Relaxed structures from a DFT study of interstitial Ar in ZrO2 (P21/c)

They can include metastable forms and reference structures, such as a clean host or a free molecule. Learned potentials proposed many of the starting structures, and made any amorphous part.

A periodic cell (ArO96Zr48), relaxed in r2SCAN:
145
Lattice="-4.2916 10.4506 -5.2504 -4.2916 -10.4506 -5.2504 -6.8758 0 10.5295" pbc="T T T"
Zr -7.671 0.216 -8.992
O -8.75 -1.339 -7.763
O -6.908 -4.351 -7.059
O -6.888 0.922 -7.079
Zr -10.312 -0.199 -6.774
Zr -8.091 -2.829 -6.351
Zr -8.05 2.433 -6.354
O -6.369 -1.73 -6.068
O -6.474 3.634 -5.806
O -4.524 -9.179 -5.369
O -4.545 -3.982 -5.354
O -9.642 1.298 -5.377
O -4.528 1.307 -5.375
O -4.522 6.482 -5.372
O -9.164 -1.247 -5.132
O -7.309 6.945 -4.467
O -7.342 -3.47 -4.423
O -7.321 1.713 -4.433
Zr -5.607 -2.38 -4.158
Zr -5.593 8.053 -4.156
Zr -5.623 -7.62 -4.146
Zr -10.736 -2.379 -4.136
Zr -5.607 2.838 -4.089
Zr -8.53 -4.999 -3.721
Zr -8.516 0.227 -3.718
Zr -3.379 0.243 -3.737
Zr -8.488 5.437 -3.745
Zr -3.372 5.449 -3.726
Zr -3.512 -5.034 -3.619
O -6.814 -6.086 -3.446
O -11.937 -0.872 -3.443
O -6.788 -0.874 -3.429
O -6.806 4.325 -3.34
O -4.928 -9.089 -2.752
O -10.11 -3.877 -2.719
O -4.993 -3.884 -2.719
O -10.102 1.335 -2.728
O -4.942 1.333 -2.716
O -4.945 6.572 -2.737
O -4.565 -6.539 -2.476
O -9.615 -1.341 -2.495
O -4.453 -1.345 -2.523
O -9.583 3.862 -2.529
O -4.455 3.883 -2.49
O -2.596 -4.351 -1.859
O -7.807 -4.358 -1.792
O -12.964 0.786 -1.809
O -7.764 0.875 -1.792
O -2.624 0.879 -1.802
O -7.748 6.122 -1.818
Zr -6.102 -5.443 -1.478
Zr -11.208 -0.234 -1.512
Zr -6.037 -0.222 -1.518
Zr -6.042 5.006 -1.492
Zr -8.972 -2.823 -1.085
Zr -3.787 -2.821 -1.116
Zr -8.965 2.387 -1.071
Zr -3.802 2.393 -1.086
Zr -8.912 7.641 -1.11
O -12.267 3.288 -0.982
O -7.243 -6.989 -0.814
O -12.381 -1.766 -0.804
O -7.223 -1.744 -0.813
O -2.058 -1.736 -0.842
O -7.232 3.485 -0.779
O -2.063 3.482 -0.813
O -7.191 8.74 -0.8
O -10.39 6.533 -0.179
O -10.539 -3.961 -0.088
O -5.36 -3.947 -0.126
O -10.518 1.227 -0.085
O -5.376 1.264 -0.097
O -5.366 6.506 -0.102
O -10.054 -6.491 0.128
O -4.922 -6.485 0.128
O -10.057 -1.29 0.138
O -4.881 -1.274 0.108
O -10.03 3.936 0.112
O -4.899 3.957 0.131
O -13.312 1.627 0.741
O -8.21 -8.713 0.831
O -13.367 -3.491 0.832
O -8.197 -3.483 0.814
O -8.202 1.73 0.846
O -3.053 1.742 0.828
O -8.148 6.971 0.83
Zr -6.465 -7.643 1.1
Zr -11.642 -2.399 1.126
Zr -6.463 -2.403 1.092
Zr -11.652 2.75 1.133
Zr -6.473 2.825 1.119
Zr -9.395 -4.987 1.539
Zr -9.377 0.195 1.539
Zr -4.232 0.21 1.533
Zr -9.35 5.465 1.507
O -7.627 -6.068 1.761
O -12.821 -0.888 1.848
O -7.647 -0.881 1.82
O -2.494 -0.876 1.804
O -7.652 4.353 1.823
O -13.121 3.816 2.256
O -10.975 -3.876 2.543
O -5.777 -3.902 2.468
O -10.953 1.337 2.523
O -5.811 1.332 2.527
O -10.978 6.577 2.492
O -5.323 -1.35 2.736
O -10.531 3.898 2.73
O -10.469 -6.554 2.761
O -10.485 -1.339 2.767
O -5.336 3.876 2.753
O -10.498 9.105 2.755
O -8.613 -4.312 3.417
O -3.479 0.868 3.448
O -8.648 6.088 3.448
O -8.643 0.854 3.474
Zr -6.826 -5.458 3.62
Zr -6.899 -0.224 3.74
Zr -6.901 5.012 3.741
Zr -12.05 -5.448 3.756
Zr -12.063 -0.205 3.751
Zr -12.086 4.917 3.793
Zr -9.787 -8.08 4.129
Zr -9.842 -2.8 4.192
Zr -9.81 2.401 4.165
Zr -4.681 2.385 4.158
Zr -9.837 7.602 4.152
O -8.079 -1.763 4.449
O -8.09 3.49 4.442
O -6.254 1.275 5.147
O -10.88 -6.505 5.414
O -5.766 -1.254 5.375
O -10.951 -1.207 5.365
O -10.913 3.945 5.393
O -10.907 9.178 5.386
Ar -8.064 -5.175 5.801
O -9.083 1.775 6.088
O -9.313 -3.174 6.233
Zr -7.38 -2.325 6.394
Zr -7.331 2.842 6.37
Zr -5.095 0.209 6.777
O -8.465 -0.748 7.053
O -8.514 4.359 7.08
O -6.663 1.365 7.775
Zr -7.758 -0.19 9.009

A periodic cell (ArO96Zr48, charge +2), relaxed in r2SCAN:
145
Lattice="-4.2916 10.4506 -5.2504 -4.2916 -10.4506 -5.2504 -6.8758 0 10.5295" pbc="T T T"
Zr -8.048 0.366 -8.956
O -8.828 -1.285 -7.751
O -6.92 0.852 -7.211
O -6.203 -1.904 -7.14
O -6.999 -4.44 -7.019
Zr -10.429 -0.244 -6.712
Zr -8.149 -2.836 -6.366
Zr -8.085 2.401 -6.34
O -6.353 3.465 -6.087
O -6.627 -1.377 -5.8
O -4.658 -9.14 -5.364
O -4.576 -3.913 -5.386
O -9.665 1.242 -5.352
O -4.51 1.287 -5.335
O -4.492 6.51 -5.349
O -9.257 -1.299 -5.126
O -9.183 3.926 -5.135
O -7.343 -3.469 -4.473
O -7.32 1.7 -4.472
O -7.366 6.973 -4.404
Zr -5.7 -7.539 -4.175
Zr -5.641 8.055 -4.15
Zr -10.803 -2.421 -4.129
Zr -5.591 -2.427 -4.073
Zr -5.621 2.846 -4.141
Zr -8.554 -4.99 -3.742
Zr -3.39 -5.011 -3.729
Zr -8.527 0.184 -3.735
Zr -3.38 0.223 -3.706
Zr -8.552 5.426 -3.708
Zr -3.382 5.452 -3.717
O -6.814 -6.042 -3.451
O -11.931 -0.828 -3.486
O -6.811 4.355 -3.45
O -6.804 -0.907 -3.418
O -5.113 -9.028 -2.693
O -10.121 -3.899 -2.729
O -4.956 -3.889 -2.714
O -10.107 1.309 -2.734
O -4.971 1.343 -2.735
O -4.975 6.6 -2.736
O -4.475 -6.561 -2.517
O -9.601 -1.367 -2.533
O -4.466 -1.355 -2.501
O -9.62 3.851 -2.499
O -4.484 3.89 -2.528
O -7.769 -4.355 -1.82
O -2.634 -4.365 -1.792
O -2.659 0.849 -1.796
O -7.79 0.851 -1.808
O -7.814 6.068 -1.781
O -12.964 0.798 -1.724
Zr -11.17 -0.25 -1.571
Zr -6.049 -5.462 -1.505
Zr -6.05 -0.218 -1.51
Zr -6.071 4.998 -1.521
Zr -8.916 -2.833 -1.123
Zr -3.815 -2.844 -1.074
Zr -8.972 2.372 -1.087
Zr -3.842 2.395 -1.106
Zr -9.004 7.597 -1.082
O -12.245 -1.957 -0.992
O -2.105 3.475 -0.854
O -7.232 -6.989 -0.815
O -7.213 -1.763 -0.811
O -2.071 -1.768 -0.822
O -7.237 3.463 -0.82
O -7.27 8.659 -0.818
O -10.489 -4.044 -0.113
O -5.395 -3.981 -0.091
O -10.556 1.24 -0.097
O -5.41 1.261 -0.106
O -10.57 6.476 -0.084
O -5.406 6.494 -0.12
O -10.054 -6.528 0.125
O -10.031 -1.311 0.094
O -4.909 -1.276 0.13
O -10.082 3.939 0.137
O -4.918 3.962 0.105
O -8.229 -3.496 0.836
O -8.22 1.735 0.833
O -3.119 1.784 0.839
O -8.23 -8.704 0.857
O -13.357 -3.346 0.913
O -13.556 1.882 0.893
O -8.256 6.966 0.867
Zr -11.452 -2.678 1.01
Ar -12.567 -0.393 1.021
Zr -6.464 -7.665 1.104
Zr -6.482 -2.414 1.123
Zr -6.476 2.818 1.101
Zr -11.686 2.856 1.12
Zr -9.372 0.201 1.522
Zr -4.267 0.217 1.533
Zr -9.418 5.419 1.548
Zr -9.324 -5.097 1.555
O -7.623 -6.125 1.827
O -7.672 -0.883 1.816
O -2.51 -0.831 1.795
O -7.669 4.344 1.806
O -12.802 4.409 1.812
O -10.92 -3.954 2.525
O -5.839 -3.903 2.535
O -11.014 1.341 2.541
O -5.853 1.336 2.531
O -10.978 6.567 2.54
O -10.586 -1.344 2.676
O -5.33 3.867 2.731
O -10.495 -6.596 2.755
O -5.359 -1.362 2.756
O -10.511 3.862 2.756
O -10.494 9.089 2.763
O -8.642 -4.385 3.483
O -8.7 0.83 3.47
O -3.555 0.83 3.485
O -8.699 5.99 3.517
Zr -12.09 -5.437 3.744
Zr -6.922 -0.223 3.75
Zr -6.918 4.954 3.702
Zr -6.9 -5.464 3.758
Zr -11.977 -0.096 3.8
Zr -12.056 5.028 3.761
Zr -9.799 7.617 4.142
Zr -9.848 -8.058 4.175
Zr -9.837 -2.836 4.155
Zr -9.807 2.421 4.175
Zr -4.694 2.388 4.171
O -8.102 -7.006 4.438
O -8.126 -1.747 4.443
O -8.061 3.42 4.429
O -6.265 1.251 5.17
O -10.965 -6.447 5.365
O -10.979 -1.263 5.361
O -5.795 -1.28 5.385
O -10.916 3.969 5.391
O -10.919 9.245 5.406
O -9.124 -3.459 6.086
O -9.088 1.762 6.118
Zr -7.359 -2.409 6.371
Zr -7.337 2.815 6.383
Zr -5.117 0.206 6.798
O -8.497 4.414 7.029
O -8.535 -0.873 7.079
O -6.691 1.327 7.801
Zr -7.793 -0.23 8.988

A periodic cell (ArO96Zr48, charge -1, atomic moments summing to 0.7 μB), relaxed in r2SCAN:
145
Lattice="-4.2916 10.4506 -5.2504 -4.2916 -10.4506 -5.2504 -6.8758 0 10.5295" pbc="T T T"
Zr -7.681 0.217 -8.993
O -8.758 -1.343 -7.76
O -6.914 -4.345 -7.06
O -6.896 0.914 -7.074
Zr -10.314 -0.194 -6.775
Zr -8.057 2.43 -6.354
Zr -8.093 -2.827 -6.345
O -6.378 -1.726 -6.062
O -6.482 3.624 -5.8
O -4.533 -9.192 -5.368
O -4.564 -3.952 -5.375
O -9.651 1.301 -5.373
O -4.538 1.313 -5.369
O -4.531 6.483 -5.361
O -9.171 -1.243 -5.13
O -7.352 -3.463 -4.416
O -7.329 1.715 -4.418
O -7.332 6.97 -4.436
Zr -5.604 8.052 -4.153
Zr -5.603 -7.583 -4.147
Zr -10.744 -2.378 -4.136
Zr -5.601 -2.391 -4.146
Zr -5.616 2.844 -4.086
Zr -8.532 -4.996 -3.708
Zr -8.52 0.228 -3.71
Zr -3.388 0.247 -3.733
Zr -8.501 5.443 -3.738
Zr -3.383 5.45 -3.723
Zr -3.497 -5.051 -3.638
O -6.84 -6.087 -3.42
O -11.938 -0.865 -3.448
O -6.795 -0.873 -3.426
O -6.81 4.338 -3.341
O -4.932 -9.094 -2.753
O -10.121 -3.872 -2.715
O -5.019 -3.865 -2.694
O -10.113 1.336 -2.722
O -4.949 1.34 -2.711
O -4.955 6.572 -2.731
O -4.564 -6.56 -2.457
O -9.623 -1.341 -2.491
O -4.456 -1.331 -2.521
O -9.585 3.862 -2.525
O -4.462 3.887 -2.487
O -7.819 -4.357 -1.776
O -2.639 -4.378 -1.786
O -12.971 0.774 -1.808
O -7.773 0.875 -1.783
O -2.628 0.887 -1.797
O -7.763 6.116 -1.8
Zr -6.091 -5.436 -1.482
Zr -11.218 -0.233 -1.508
Zr -6.04 -0.218 -1.515
Zr -6.05 5.01 -1.486
Zr -8.976 -2.82 -1.079
Zr -3.798 -2.832 -1.119
Zr -8.977 2.39 -1.067
Zr -3.803 2.401 -1.073
Zr -8.923 7.644 -1.102
O -12.27 3.279 -0.984
O -7.247 -6.987 -0.806
O -12.386 -1.773 -0.804
O -7.229 -1.739 -0.808
O -2.058 -1.741 -0.845
O -7.238 3.483 -0.781
O -2.082 3.512 -0.801
O -7.195 8.736 -0.805
O -10.404 6.537 -0.165
O -10.544 -3.96 -0.086
O -5.379 -3.943 -0.104
O -10.518 1.22 -0.084
O -5.383 1.273 -0.094
O -5.374 6.51 -0.099
O -10.06 -6.487 0.125
O -4.926 -6.482 0.137
O -10.065 -1.29 0.144
O -4.891 -1.261 0.113
O -10.038 3.941 0.117
O -4.91 3.965 0.136
O -13.314 1.607 0.733
O -8.219 -8.705 0.839
O -13.373 -3.492 0.834
O -8.206 -3.469 0.824
O -3.056 1.758 0.835
O -8.161 6.979 0.84
O -8.21 1.735 0.853
Zr -6.47 -7.635 1.104
Zr -11.647 -2.399 1.13
Zr -6.463 -2.396 1.098
Zr -11.664 2.75 1.138
Zr -6.481 2.83 1.122
Zr -9.397 -4.984 1.54
Zr -9.384 0.196 1.546
Zr -4.229 0.224 1.532
Zr -9.369 5.465 1.513
O -7.63 -6.062 1.761
O -7.651 -0.872 1.824
O -2.493 -0.862 1.801
O -7.659 4.362 1.821
O -12.828 -0.893 1.853
O -13.1 3.757 2.269
O -10.979 -3.876 2.539
O -5.784 -3.892 2.483
O -10.956 1.335 2.531
O -5.815 1.338 2.529
O -10.997 6.578 2.502
O -10.472 -6.55 2.745
O -5.325 -1.344 2.742
O -10.523 3.905 2.733
O -10.49 -1.338 2.77
O -5.349 3.879 2.757
O -10.505 9.105 2.758
O -8.62 -4.318 3.419
O -8.647 0.859 3.481
O -3.486 0.868 3.456
O -8.659 6.089 3.453
Zr -6.839 -5.453 3.631
Zr -6.902 -0.219 3.744
Zr -6.909 5.017 3.742
Zr -12.046 -5.441 3.761
Zr -12.07 -0.206 3.756
Zr -12.116 4.924 3.782
Zr -9.797 -8.075 4.129
Zr -9.848 -2.803 4.201
Zr -9.823 2.41 4.166
Zr -4.681 2.393 4.162
Zr -9.85 7.602 4.158
O -8.078 -1.763 4.448
O -8.096 3.493 4.443
O -6.259 1.28 5.149
O -10.855 -6.56 5.364
O -10.958 -1.197 5.368
O -5.771 -1.249 5.378
O -10.923 3.948 5.393
O -10.909 9.174 5.39
Ar -8.092 -5.17 5.802
O -9.094 1.786 6.093
O -9.326 -3.144 6.248
Zr -7.398 -2.325 6.397
Zr -7.337 2.847 6.371
Zr -5.102 0.21 6.781
O -8.465 -0.73 7.05
O -8.522 4.361 7.086
O -6.668 1.369 7.776
Zr -7.765 -0.19 9.015

A periodic cell (ArO96Zr48, charge +1, atomic moments summing to 0.9 μB), relaxed in r2SCAN:
145
Lattice="-4.2916 10.4506 -5.2504 -4.2916 -10.4506 -5.2504 -6.8758 0 10.5295" pbc="T T T"
Zr -7.702 0.318 -9.042
O -8.745 -1.316 -7.746
O -6.78 1.112 -7.28
O -6.992 -4.459 -7.054
Zr -10.373 -0.212 -6.745
Zr -8.161 -2.922 -6.482
Zr -8.091 2.429 -6.365
O -6.387 3.539 -6.041
Ar -6.981 -0.66 -5.588
O -4.539 -9.152 -5.382
O -4.568 -3.947 -5.351
O -9.651 1.27 -5.359
O -4.488 1.28 -5.433
O -4.536 6.501 -5.379
O -4.243 -1.285 -5.183
O -9.319 -1.278 -5.085
O -7.285 -3.387 -4.598
O -7.349 1.732 -4.426
O -7.33 6.977 -4.422
Zr -5.632 -7.595 -4.157
Zr -5.627 2.827 -4.164
Zr -5.607 8.094 -4.162
Zr -10.809 -2.379 -4.125
Zr -5.553 -2.47 -3.983
Zr -8.505 -4.951 -3.755
Zr -3.389 0.232 -3.759
Zr -3.384 5.405 -3.766
Zr -3.357 -5.022 -3.74
Zr -8.528 5.445 -3.721
Zr -8.593 0.229 -3.62
O -6.784 -6.034 -3.469
O -11.977 -0.87 -3.414
O -6.804 4.348 -3.438
O -6.88 -1.045 -3.196
O -4.968 1.314 -2.773
O -4.969 6.571 -2.768
O -4.957 -9.089 -2.738
O -10.083 -3.859 -2.745
O -4.923 -3.886 -2.699
O -10.121 1.355 -2.725
O -4.483 -6.547 -2.515
O -9.662 -1.315 -2.456
O -4.441 -1.345 -2.483
O -9.617 3.89 -2.515
O -4.486 3.859 -2.532
O -7.721 -4.248 -1.875
O -2.611 -4.341 -1.823
O -12.951 0.874 -1.805
O -7.77 0.91 -1.793
O -2.636 0.882 -1.838
O -7.779 6.097 -1.806
Zr -6.057 -5.433 -1.508
Zr -11.242 -0.232 -1.466
Zr -6.044 -0.23 -1.473
Zr -6.064 4.987 -1.53
Zr -8.97 -2.795 -1.061
Zr -3.772 -2.831 -1.063
Zr -8.965 2.421 -1.093
Zr -3.809 2.397 -1.113
Zr -8.975 7.62 -1.096
O -7.236 -6.939 -0.823
O -12.392 -1.776 -0.802
O -2.066 -1.72 -0.809
O -7.226 3.501 -0.805
O -2.068 3.472 -0.832
O -7.271 8.717 -0.818
O -7.273 -1.675 -0.697
O -5.367 6.502 -0.15
O -10.541 -3.939 -0.089
O -5.372 -3.947 -0.104
O -10.52 1.282 -0.124
O -5.37 1.293 -0.104
O -10.56 6.506 -0.099
O -10.042 -6.479 0.115
O -4.905 -6.483 0.112
O -10.075 -1.271 0.144
O -4.89 -1.261 0.134
O -10.052 3.974 0.113
O -4.884 3.984 0.109
O -13.365 1.792 0.743
O -8.205 -8.7 0.817
O -8.187 -3.5 0.819
O -8.174 1.767 0.81
O -3.055 1.761 0.822
O -8.222 6.96 0.813
Zr -6.478 -7.609 1.101
Zr -6.462 -2.388 1.128
Zr -11.628 2.858 1.07
Zr -6.45 2.864 1.112
Zr -11.695 -2.418 1.192
Zr -9.385 -4.994 1.532
Zr -9.316 0.217 1.473
Zr -4.241 0.237 1.538
Zr -9.395 5.451 1.537
O -12.686 -0.609 1.584
O -7.654 -6.088 1.81
O -7.618 -0.855 1.838
O -2.498 -0.849 1.814
O -12.81 4.359 1.814
O -7.652 4.369 1.819
O -10.937 -3.899 2.546
O -5.808 -3.88 2.524
O -10.878 1.383 2.461
O -5.807 1.376 2.525
O -10.973 6.579 2.522
O -10.491 -6.556 2.739
O -10.347 -1.287 2.731
O -10.489 3.895 2.743
O -5.297 3.931 2.732
O -5.323 -1.332 2.758
O -12.835 -2.069 3.125
O -8.617 0.898 3.443
O -8.641 6.105 3.448
O -8.634 -4.326 3.461
Zr -11.873 -0.089 3.524
O -3.491 0.891 3.455
Zr -12.062 -5.446 3.747
Zr -6.904 -5.419 3.724
Zr -12.052 5.018 3.746
Zr -6.889 5.042 3.727
Zr -6.909 -0.208 3.75
Zr -9.823 -8.034 4.126
Zr -9.773 2.432 4.148
Zr -9.845 -2.822 4.166
Zr -4.682 2.419 4.152
Zr -9.832 7.624 4.155
O -8.084 -6.943 4.416
O -8.069 3.515 4.447
O -8.128 -1.709 4.467
O -6.243 1.286 5.147
O -10.917 -6.478 5.373
O -5.781 -1.263 5.379
O -10.911 3.953 5.368
O -10.908 9.212 5.384
O -9.11 -3.46 6.085
O -9.068 1.752 6.079
O -9.099 6.943 6.073
Zr -7.348 -2.386 6.365
Zr -7.328 2.844 6.36
Zr -5.104 0.229 6.777
O -8.558 -0.874 7.074
O -8.516 4.362 7.066
O -6.687 1.353 7.766
O -6.217 -1.334 7.996
Zr -7.773 -0.201 8.978

A periodic cell (ArO48Zr24), relaxed in r2SCAN:
73
Lattice="6.0144 -5.2253 -5.2696 6.0144 5.2253 -5.2696 3.4302 0 10.5104" pbc="T T T"
O 8.621 1.038 -7.268
O 9.42 -2.125 -7.176
Zr 10.351 -0.184 -7.036
Zr 7.485 -2.92 -6.556
Zr 7.287 2.387 -6.329
Ar 8.458 -0.612 -5.474
O 10.943 1.206 -5.435
O 6.115 -1.267 -5.069
O 11.234 -1.344 -5.13
O 6.257 3.933 -5.139
O 8.175 -3.419 -4.604
O 8.053 1.736 -4.368
Zr 9.805 2.778 -4.15
Zr 9.891 -2.518 -3.982
Zr 12.042 0.166 -3.741
Zr 6.828 0.206 -3.592
O 8.535 -1.112 -3.15
O 5.416 -3.887 -2.804
O 10.459 1.273 -2.77
O 5.315 1.297 -2.663
O 10.985 -1.392 -2.461
O 5.936 3.901 -2.543
O 5.776 -1.376 -2.445
O 7.724 -4.29 -1.898
O 2.405 0.614 -1.771
O 12.773 0.797 -1.798
O 7.643 0.875 -1.742
Zr 4.22 -0.29 -1.469
Zr 9.374 -0.282 -1.461
Zr 14.515 -0.266 -1.483
Zr 6.497 -2.859 -1.078
Zr 6.398 2.377 -1.055
O 3.052 -1.814 -0.781
O 8.119 3.5 -0.775
O 8.164 -1.73 -0.669
O 10.01 1.247 -0.094
O 4.865 1.193 -0.038
O 10.54 -1.308 0.137
O 5.384 -1.329 0.157
O 7.233 -3.556 0.842
O 12.3 1.833 0.753
O 7.17 1.722 0.866
Zr 8.965 -2.424 1.146
Zr 8.918 2.788 1.13
O 13.123 -0.553 1.443
Zr 0.949 0.229 1.438
Zr 11.206 0.259 1.473
Zr 6.061 0.134 1.565
O 2.668 -0.848 1.786
O 7.745 4.309 1.846
O 7.782 -0.911 1.858
O 9.643 -3.92 2.504
O 4.498 1.292 2.583
O 9.594 1.309 2.553
O 10.065 3.832 2.74
O 4.916 -1.385 2.764
O 10.131 -1.342 2.761
O 6.768 0.784 3.513
Zr 3.336 -0.265 3.761
Zr 8.527 -0.248 3.789
Zr 5.596 -2.865 4.132
Zr 5.634 2.343 4.217
O 7.334 -1.808 4.386
O 7.384 3.357 4.45
O 9.248 -3.971 5.089
O 4.016 1.214 5.16
O 9.184 1.248 5.213
O 4.467 -1.328 5.373
O 6.296 1.725 6.157
Zr 8.078 -2.43 6.328
Zr 7.99 2.827 6.489
Zr 5.156 0.102 6.769
O 6.936 -0.884 7.049

A periodic cell (ArO48Zr24), relaxed in r2SCAN:
73
Lattice="6.0144 -5.2253 -5.2696 6.0144 5.2253 -5.2696 3.4302 0 10.5104" pbc="T T T"
O 8.557 0.831 -7.141
Zr 10.317 -0.187 -6.833
Zr 7.406 2.357 -6.443
Zr 7.266 -2.805 -6.176
O 8.984 -1.515 -5.881
O 10.975 1.244 -5.4
O 11.457 -1.277 -5.216
O 6.312 3.943 -5.234
O 6.205 -1.267 -5.112
O 8.11 1.74 -4.455
O 8.012 -3.3 -4.251
Zr 9.855 -2.329 -4.153
Zr 9.86 2.772 -4.17
Zr 12.124 0.205 -3.787
Zr 6.952 0.203 -3.728
O 8.691 -0.839 -3.382
O 5.359 -3.865 -2.75
O 5.453 1.346 -2.831
O 10.551 1.321 -2.779
O 11.033 -1.337 -2.572
Ar 3.103 2.248 -2.551
O 5.842 3.878 -2.595
O 5.81 -1.338 -2.501
O 12.904 0.892 -1.862
O 7.651 -4.418 -1.821
O 7.712 0.852 -1.806
Zr 9.441 -0.233 -1.535
Zr 4.127 -0.258 -1.416
Zr 6.508 2.383 -1.185
Zr 6.515 -2.823 -1.144
O 2.224 0.488 -1.132
O 3.207 -1.97 -0.881
O 8.266 3.438 -0.909
O 8.269 -1.772 -0.843
O 4.883 1.303 -0.168
O 10.114 1.257 -0.166
O 5.393 -1.273 0.099
O 10.609 -1.315 0.101
O 7.246 1.734 0.729
O 7.27 -3.481 0.791
O 12.351 1.838 0.812
Zr 8.976 2.783 1.037
Zr 9.001 -2.404 1.081
Zr 0.949 0.223 1.476
Zr 6.067 0.22 1.454
Zr 11.264 0.209 1.461
O 13.072 -0.734 1.616
O 2.687 -0.845 1.719
O 7.858 4.369 1.736
O 7.801 -0.901 1.758
O 9.661 1.321 2.44
O 9.755 -3.898 2.48
O 4.493 1.332 2.477
O 10.152 3.831 2.642
O 4.987 -1.355 2.717
O 10.116 -1.358 2.76
O 6.884 0.922 3.242
Zr 3.387 -0.227 3.674
Zr 8.543 -0.209 3.671
Zr 8.623 5.013 3.663
Zr 5.676 -2.836 4.108
Zr 5.662 2.341 4.07
O 7.409 3.486 4.328
O 7.342 -1.68 4.457
O 9.28 1.264 5.045
O 4.058 1.253 5.099
O 9.131 -3.937 5.163
O 4.533 -1.271 5.316
O 6.54 1.474 5.708
Zr 8.224 2.832 6.159
Zr 8.079 -2.356 6.414
Zr 5.155 0.132 6.661
O 6.893 -0.793 7.149

A periodic cell (ArO96Zr48, charge +2), relaxed in r2SCAN:
145
Lattice="-4.2916 10.4506 -5.2504 -4.2916 -10.4506 -5.2504 -6.8758 0 10.5295" pbc="T T T"
Zr -7.706 0.22 -9
O -8.789 -1.343 -7.77
O -6.904 0.939 -7.166
O -6.925 -4.329 -7.057
Zr -10.388 -0.224 -6.807
Zr -8.114 -2.833 -6.373
Zr -8.129 2.386 -6.388
O -6.402 3.52 -6.061
O -6.45 -1.643 -5.999
O -4.547 -9.174 -5.377
O -4.571 -3.911 -5.357
O -9.723 1.262 -5.379
O -4.505 1.293 -5.404
O -4.54 6.493 -5.362
O -9.24 -1.283 -5.174
O -9.204 3.932 -5.1
O -7.289 1.568 -4.651
O -7.37 -3.427 -4.423
O -7.335 6.927 -4.443
Zr -5.626 -7.602 -4.152
Zr -5.588 2.83 -4.237
Zr -5.623 8.051 -4.153
Zr -10.808 -2.414 -4.137
Zr -5.649 -2.356 -4.131
Zr -8.6 0.127 -3.892
Zr -3.333 0.227 -3.761
Zr -8.513 -4.96 -3.716
Zr -3.419 -4.985 -3.736
Zr -8.546 5.449 -3.714
Zr -3.397 5.44 -3.721
O -6.814 -6.075 -3.438
O -11.934 -0.858 -3.421
O -6.853 4.295 -3.411
O -6.85 -0.799 -3.282
O -4.984 -9.103 -2.75
O -4.843 1.304 -2.784
O -10.12 -3.867 -2.723
O -4.979 -3.863 -2.733
O -9.902 1.334 -2.669
O -4.972 6.562 -2.739
O -4.5 -6.549 -2.514
O -4.449 -1.367 -2.488
O -9.591 -1.318 -2.514
O -4.523 3.865 -2.514
O -9.697 3.914 -2.448
Ar -7.191 1.849 -2.22
O -2.635 -4.352 -1.824
O -7.774 -4.314 -1.807
O -12.904 0.911 -1.815
O -2.599 0.866 -1.801
O -7.779 6.153 -1.843
Zr -6.058 -5.434 -1.51
Zr -11.21 -0.211 -1.505
Zr -6.085 5.032 -1.517
Zr -5.871 -0.333 -1.439
Zr -3.78 -2.879 -1.087
Zr -8.972 -2.818 -1.091
Zr -3.765 2.397 -1.133
Zr -8.991 7.633 -1.096
Zr -9.223 2.594 -0.922
O -7.242 -6.946 -0.783
O -2.081 -1.75 -0.812
O -12.411 -1.718 -0.804
O -7.227 -1.692 -0.783
O -2.081 3.503 -0.821
O -7.269 8.725 -0.796
O -7.389 3.702 -0.59
O -5.39 -3.963 -0.096
O -10.546 -3.944 -0.094
O -8.173 0.761 -0.139
O -10.668 1.333 -0.059
O -5.386 1.284 -0.132
O -10.55 6.512 -0.09
O -5.388 6.511 -0.111
O -10.058 -6.485 0.131
O -10.112 -1.282 0.119
O -4.872 -1.289 0.143
O -4.899 3.981 0.111
O -10.163 3.999 0.202
O -8.187 -8.72 0.825
O -13.385 -3.497 0.832
O -8.217 -3.478 0.813
O -13.416 1.745 0.813
O -3.077 1.769 0.821
O -8.208 6.933 0.821
O -8.243 1.804 0.921
Zr -6.495 -7.602 1.125
Zr -11.678 -2.4 1.118
Zr -6.501 -2.398 1.137
Zr -11.736 2.825 1.184
Zr -6.37 2.947 1.158
Zr -9.423 -4.986 1.53
Zr -4.247 0.249 1.542
Zr -9.452 0.126 1.564
Zr -9.401 5.464 1.588
O -7.689 -6.081 1.823
O -12.853 -0.889 1.843
O -2.538 -0.874 1.803
O -7.709 -0.924 1.888
O -7.726 4.259 1.938
O -12.869 4.366 1.851
O -10.998 -3.865 2.536
O -5.841 -3.868 2.531
O -10.985 1.339 2.533
O -5.83 1.387 2.515
O -10.975 6.572 2.539
O -5.353 -1.32 2.75
O -10.498 -6.549 2.755
O -10.52 -1.328 2.762
O -10.521 3.885 2.782
O -5.315 3.929 2.754
O -10.473 9.11 2.755
O -8.681 -4.301 3.442
O -8.638 0.893 3.442
O -3.51 0.891 3.437
O -8.637 6.125 3.46
Zr -12.104 -0.182 3.743
Zr -12.063 -5.421 3.752
Zr -7.002 -5.377 3.752
Zr -6.923 -0.21 3.756
Zr -12.071 5.02 3.753
Zr -6.921 5.014 3.774
Zr -9.842 -8.046 4.155
Zr -9.862 -2.798 4.193
Zr -9.81 2.4 4.151
Zr -4.677 2.407 4.179
Zr -9.845 7.631 4.174
O -8.125 -6.936 4.462
O -8.129 -1.705 4.485
O -8.108 3.518 4.501
O -6.238 1.282 5.159
O -10.935 -6.466 5.381
O -5.774 -1.263 5.382
O -10.96 -1.249 5.4
O -10.93 3.959 5.391
O -10.929 9.175 5.383
O -9.088 -3.484 6.081
O -9.054 1.738 6.077
Zr -7.349 -2.391 6.373
Zr -7.344 2.846 6.386
Zr -5.11 0.223 6.791
O -8.516 -0.884 7.102
O -8.549 4.35 7.106
O -6.67 1.346 7.783
Zr -7.764 -0.226 9.007
